Relaxed structures: NaNO3

In NaNO3, a fraction x of the Na atoms was replaced by Li. Every composition used one cell of 10 atoms with 2 of these sites, and the atoms and the lattice relaxed.

LiNO3 (R-3c), relaxed in PBE (VASP):
{"group": "R-3c", "cell": {"a": 4.754, "c": 15.388}, "sites": [["Li", "6b", 0, 0, 0], ["N", "6a", 0, 0, 0.25], ["O", "18e", 0, 0.2665, 0.75]]}
